Co4Ni4As3P (I4mm)

This crystal was built from CoPdP (P4/nmm) by replacing Pd by Ni, then replacing 75% of the P by As in an ordered pattern.

We optimised the atoms and lattice with plane-wave r2SCAN in our DFT code, keeping the symmetry. For comparison we relaxed it with the hybrid HSE06 (our DFT code) and PBEsol (our DFT code).

Computing times, on virtual CPUs of a shared AMD EPYC server
Method | k-points | One run
r2SCAN (our DFT code) | 7×7×7 | 1.7 min on 1 CPU
PBEsol (our DFT code) | 7×7×7 | 62 s on 1 CPU
r2SCAN+rVV10 (our DFT code) | 7×7×7 | 58 s on 1 CPU
HSE06 (our DFT code) | 7×7×7 | 63 s on 12 CPUs
One run is the wall time to compute the 12-atom cell from scratch, at fixed geometry with those k-points, plus any analysis of its bands, orbitals and charges, which differs between methods.

The properties listed below are for a state with no moment on Co or Ni. The formation energy's elemental references include orthorhombic P. HSE06 tends to make a metal's bands too wide and its moments too large, so a GGA is often nearer to measurement. The density of states is a broadened average over interpolated bands, and can be 20% or more from the value at the Fermi level itself. A review of the runs doubts the density of states, as the average over energy may be far from the value at the Fermi level itself, and can even change the other way.

The crystal is tetragonal (I4mm). Its primitive cell in fractional coordinates:
a, b, c = 5.003, 5.003, 6.704 Å; α, β, γ = 111.91°, 111.91°, 90°
As 0.1231 0.1231 0.7461
As 0.6231 0.6231 0.7461
As 0.3801 0.8801 0.2603
P 0.8707 0.3707 0.2415
Co 0.0011 0.0064 0.0075
Co 0.5064 0.5011 0.0075
Co 0.0011 0.5011 0.0075
Co 0.5064 0.0064 0.0075
Ni 0.9248 0.9248 0.3497
Ni 0.4248 0.4248 0.3497
Ni 0.5777 0.0777 0.6553
Ni 0.0607 0.5607 0.6214

At 0 K, r2SCAN finds no imaginary vibration at the zone centre, though PBEsol finds almost no stiffness against one strain. Its r2SCAN energy of mixing from CoNiP and CoNiAs in the P4/nmm structure is +6 meV/atom.

Method | Formation energy (eV/atom) | Volume per atom (Å³) | Density of states within 0.4 eV of E_F (states/eV per atom)
r2SCAN | −0.234 | 11.88 | 0.45
HSE06 | −0.163 | 11.69 | 0.21
PBEsol | −0.362 | 11.71 | 0.52

It has no band gap in r2SCAN, and the states at the Fermi level are mainly Ni d and Co d. It has none in HSE06 either. VdW-DF2 in the program VASP disagrees on the volume per atom, giving 13.44 Å³.